Orthorhombic InAl2GaP3Sb from first principles

This crystal was derived from InGa3P3Sb (Pm; itself made from GaP by substitution) by replacing 66.7% of the Ga by Al in an ordered pattern, then rearranging the Ga and In atoms into a pattern of space group Imm2.

HSE06: hybrid DFT (VASP), gave the structure
r2SCAN: meta-GGA DFT (VASP), relaxed for itself
PET-OMat-S: machine-learned potential, relaxed for itself

Computing times, on virtual CPUs of a shared Intel Xeon server
Method | k-points | One run
HSE06 (VASP) | 2×2×2 | 4.6 min on 12 CPUs
r2SCAN (VASP) | 4×4×4 | 4.8 min on 4 CPUs
mBJ (VASP) | 4×4×4 | 6.2 min on 2 CPUs
PBE0 (VASP) | 2×2×2 | 3.5 min on 8 CPUs
PET-OMat-S | n/a | under 1 s on 1 CPU
One run is the wall time to compute the 16-atom cell from scratch, at fixed geometry with those k-points, plus any analysis of its bands, orbitals and charges, which differs between methods. Semilocal runs correct the energies, forces and stresses of HSE06 (VASP) for a coarse k-mesh, and a single run's time leaves them out.

Spin-orbit coupling is left out of the properties listed below, though the crystal holds Sb. The formation energy's elemental references include orthorhombic P. The HSE06 k-mesh is coarse, which can put its gap about 0.05 eV off.

The crystal is orthorhombic, Imm2 (No. 44), with a = 8.109 Å, b = 8.139 Å, c = 11.497 Å. Its sites are P 8e (0.251, 0.261, 0.3866), 2b (0, 1/2, 0.1321), 2a (0, 0, 0.1211); Al 4d (0, 0.248, 0.0085), 4d (0, 0.250, 0.4906); Ga 4c (0.263, 0, 0.7625); In 4c (0.237, 0, 0.2645); Sb 2b (1/2, 0, 0.1228), 2a (0, 0, 0.6306).

Property | HSE06 | r2SCAN | PET-OMat-S
Band gap (eV) | 1.23 | 0.85 | n/a
Formation energy (eV/atom) | −0.411 | −0.421 | −0.315
Volume per atom (Å³) | 23.71 | 23.74 | 24.35
Bulk modulus (GPa) | n/a | n/a | 62

In HSE06 the gap is direct in this ordered cell. PBE0 typically makes a semiconductor's gap 0.5 eV too wide. The hybrid PBE0 in the program VASP disagrees on the band gap, giving 1.90 eV. PBEsol in the program VASP disagrees on the band gap, giving 0.43 eV. The tight-binding model GFN1-xTB has no result, as it failed a test of convergence.

At 0 K, PET-OMat-S finds no imaginary vibration at the zone centre. In HSE06 another ordering, of space group Ima2, lies 4 meV/atom lower.